Relaxed structures: Ta2Ru3Co3

One point defect at a time was put into Ta2Ru3Co3: Ru-on-Co antisite (next to 4 Co, 4 Ru and 4 Ta); Co vacancy (next to 6 Co, 2 Ru and 4 Ta); Ru vacancy (next to 4 Co, 4 Ru and 4 Ta). The perfect cell has 32 atoms. Its lattice was held, and the atoms relaxed.

Ta2Ru3Co3 (P4mm), relaxed in r2SCAN:
{"group": "P4mm", "cell": {"a": 3.755, "c": 7.462}, "sites": [["Co", "1b", 0.5, 0.5, 0.9881], ["Co", "2c", 0, 0.5, 0.7562], ["Ru", "1b", 0.5, 0.5, 0.518], ["Ru", "2c", 0, 0.5, 0.242], ["Ta", "1a", 0, 0, 0.5093], ["Ta", "1a", 0, 0, 0.9883]]}

Ta2Ru3Co3 (P4mm), relaxed in PBEsol:
{"group": "P4mm", "cell": {"a": 3.745, "c": 7.417}, "sites": [["Co", "1a", 0, 0, 0.9887], ["Co", "2c", 0, 0.5, 0.7556], ["Ru", "1a", 0, 0, 0.5172], ["Ru", "2c", 0, 0.5, 0.2427], ["Ta", "1b", 0.5, 0.5, 0.5095], ["Ta", "1b", 0.5, 0.5, 0.9881]]}

A neutral Ru-on-Co antisite (next to 4 Co, 4 Ru and 4 Ta) in Ta2Ru3Co3 (P4mm), 32-atom cell, relaxed in r2SCAN:
{"group": "I4mm", "cell": {"a": 7.511, "c": 14.924}, "sites": [["Co", "2a", 0, 0, 0.7561], ["Co", "4b", 0, 0.5, 0.2562], ["Co", "8d", 0, 0.2494, 0.8724], ["Co", "8d", 0, 0.2557, 0.373], ["Ru", "2a", 0, 0, 0.2583], ["Ru", "2a", 0, 0, 0.4894], ["Ru", "2a", 0, 0, 0.9927], ["Ru", "4b", 0, 0.5, 0.4914], ["Ru", "8d", 0, 0.249, 0.6281], ["Ru", "8d", 0, 0.2537, 0.1278], ["Ta", "8c", 0.2472, 0.2472, 0.7555], ["Ta", "8c", 0.2495, 0.2495, 0.9953]]}

A neutral Ru-on-Co antisite (next to 4 Co, 4 Ru and 4 Ta) in Ta2Ru3Co3 (P4mm), 32-atom cell, relaxed in PBEsol:
{"group": "I4mm", "cell": {"a": 7.489, "c": 14.835}, "sites": [["Co", "2a", 0, 0, 0.7559], ["Co", "4b", 0, 0.5, 0.2558], ["Co", "8d", 0, 0.2494, 0.8727], ["Co", "8d", 0, 0.2558, 0.373], ["Ru", "2a", 0, 0, 0.2582], ["Ru", "2a", 0, 0, 0.4898], ["Ru", "2a", 0, 0, 0.993], ["Ru", "4b", 0, 0.5, 0.4919], ["Ru", "8d", 0, 0.2491, 0.6277], ["Ru", "8d", 0, 0.2532, 0.1277], ["Ta", "8c", 0.2471, 0.2471, 0.7556], ["Ta", "8c", 0.2497, 0.2497, 0.9952]]}

A neutral Co vacancy (next to 6 Co, 2 Ru and 4 Ta) in Ta2Ru3Co3 (P4mm), 32-atom cell, relaxed in r2SCAN:
{"group": "Imm2", "cell": {"a": 7.511, "b": 7.511, "c": 14.924}, "sites": [["Co", "2a", 0, 0, 0.122], ["Co", "2a", 0, 0, 0.6198], ["Co", "2b", 0, 0.5, 0.6228], ["Co", "4c", 0.2461, 0, 0.5083], ["Co", "4c", 0.2479, 0, 0.005], ["Co", "8e", 0.2425, 0.2562, 0.6221], ["Ru", "2a", 0, 0, 0.379], ["Ru", "2a", 0, 0, 0.8785], ["Ru", "2b", 0, 0.5, 0.3769], ["Ru", "2b", 0, 0.5, 0.8825], ["Ru", "4c", 0.2457, 0.5, 0.2348], ["Ru", "4c", 0.2493, 0.5, 0.7433], ["Ru", "8e", 0.249, 0.2486, 0.8792], ["Ta", "4d", 0, 0.2492, 0.2436], ["Ta", "4d", 0, 0.2506, 0.7463], ["Ta", "4d", 0, 0.2544, 0.0094], ["Ta", "4d", 0, 0.255, 0.5046]]}

A neutral Co vacancy (next to 6 Co, 2 Ru and 4 Ta) in Ta2Ru3Co3 (P4mm), 32-atom cell, relaxed in PBEsol:
{"group": "Imm2", "cell": {"a": 7.489, "b": 7.489, "c": 14.835}, "sites": [["Co", "2a", 0, 0, 0.1222], ["Co", "2a", 0, 0, 0.6203], ["Co", "2b", 0, 0.5, 0.6231], ["Co", "4c", 0.2457, 0, 0.5077], ["Co", "4c", 0.2478, 0, 0.0048], ["Co", "8e", 0.2427, 0.2556, 0.6224], ["Ru", "2a", 0, 0, 0.3778], ["Ru", "2a", 0, 0, 0.8791], ["Ru", "2b", 0, 0.5, 0.3766], ["Ru", "2b", 0, 0.5, 0.8818], ["Ru", "4c", 0.248, 0.5, 0.2362], ["Ru", "4c", 0.2495, 0, 0.2433], ["Ru", "8e", 0.249, 0.2489, 0.879], ["Ta", "4d", 0, 0.2511, 0.7464], ["Ta", "4d", 0, 0.2515, 0.243], ["Ta", "4d", 0, 0.2544, 0.5046], ["Ta", "4d", 0, 0.2557, 0.0098]]}

A neutral Ru vacancy (next to 4 Co, 4 Ru and 4 Ta) in Ta2Ru3Co3 (P4mm), 32-atom cell, relaxed in r2SCAN:
{"group": "I4mm", "cell": {"a": 7.511, "c": 14.924}, "sites": [["Co", "2a", 0, 0, 0.2567], ["Co", "2a", 0, 0, 0.7579], ["Co", "4b", 0, 0.5, 0.2548], ["Co", "8d", 0, 0.2474, 0.3715], ["Co", "8d", 0, 0.2498, 0.8728], ["Ru", "2a", 0, 0, 0.9914], ["Ru", "4b", 0, 0.5, 0.4911], ["Ru", "8d", 0, 0.245, 0.6298], ["Ru", "8d", 0, 0.2502, 0.1271], ["Ta", "8c", 0.245, 0.245, 0.4947], ["Ta", "8c", 0.2488, 0.2488, 0.2568]]}

A neutral Ru vacancy (next to 4 Co, 4 Ru and 4 Ta) in Ta2Ru3Co3 (P4mm), 32-atom cell, relaxed in PBEsol:
{"group": "I4mm", "cell": {"a": 7.489, "c": 14.835}, "sites": [["Co", "2a", 0, 0, 0.2558], ["Co", "2a", 0, 0, 0.7579], ["Co", "4b", 0, 0.5, 0.2547], ["Co", "8d", 0, 0.2467, 0.3715], ["Co", "8d", 0, 0.2497, 0.8734], ["Ru", "2a", 0, 0, 0.9922], ["Ru", "4b", 0, 0.5, 0.4913], ["Ru", "8d", 0, 0.2454, 0.6298], ["Ru", "8d", 0, 0.2503, 0.1266], ["Ta", "8c", 0.244, 0.244, 0.4947], ["Ta", "8c", 0.2488, 0.2488, 0.2567]]}
